Relaxed structures: Ni2GeSi

In Ni2GeSi, every Ni atom was replaced by Pd or Pt. Each began in the structure of Ni2GeSi, and the atoms and the lattice relaxed within its symmetry.

Pd2GeSi (Pm), relaxed in PBE (VASP):
{"group": "Pm", "cell": {"a": 6.201, "b": 3.428, "c": 8.665, "beta": 92.36}, "sites": [["Ge", "1a", 0.5583, 0, 0.723], ["Ge", "1b", 0.6045, 0.5, 0.4436], ["Ge", "1b", 0.944, 0.5, 0.7804], ["Pd", "1a", 0.2298, 0, 0.9024], ["Pd", "1a", 0.5446, 0, 0.2178], ["Pd", "1a", 0.8961, 0, 0.5442], ["Pd", "1b", 0.2687, 0.5, 0.6064], ["Pd", "1b", 0.6181, 0.5, 0.9582], ["Pd", "1b", 0.9467, 0.5, 0.2686], ["Si", "1a", 0.2205, 0, 0.3846], ["Si", "1a", 0.8947, 0, 0.0559], ["Si", "1b", 0.2739, 0.5, 0.1149]]}

Pt2GeSi (Pm), relaxed in PBE (VASP):
{"group": "Pm", "cell": {"a": 6.162, "b": 3.516, "c": 8.675, "beta": 90.96}, "sites": [["Ge", "1a", 0.5516, 0, 0.7236], ["Ge", "1b", 0.6127, 0.5, 0.4416], ["Ge", "1b", 0.9485, 0.5, 0.7784], ["Pt", "1a", 0.2206, 0, 0.9064], ["Pt", "1a", 0.5359, 0, 0.221], ["Pt", "1a", 0.8905, 0, 0.549], ["Pt", "1b", 0.2749, 0.5, 0.6014], ["Pt", "1b", 0.6239, 0.5, 0.9547], ["Pt", "1b", 0.9567, 0.5, 0.2655], ["Si", "1a", 0.2171, 0, 0.3885], ["Si", "1a", 0.8877, 0, 0.0596], ["Si", "1b", 0.2799, 0.5, 0.1104]]}

Pt2GeSi (Pm), held on the lattice of Ni2GeSi, relaxed in PBE (VASP):
{"group": "Pm", "cell": {"a": 5.786, "b": 3.219, "c": 8.114, "beta": 92.17}, "sites": [["Ge", "1a", 0.5613, 0, 0.7199], ["Ge", "1b", 0.6032, 0.5, 0.4459], ["Ge", "1b", 0.9392, 0.5, 0.7826], ["Pt", "1a", 0.2247, 0, 0.8977], ["Pt", "1a", 0.5493, 0, 0.2199], ["Pt", "1a", 0.8949, 0, 0.5486], ["Pt", "1b", 0.2719, 0.5, 0.6081], ["Pt", "1b", 0.6133, 0.5, 0.9528], ["Pt", "1b", 0.949, 0.5, 0.2713], ["Si", "1a", 0.2257, 0, 0.3835], ["Si", "1a", 0.8959, 0, 0.0543], ["Si", "1b", 0.2716, 0.5, 0.1152]]}
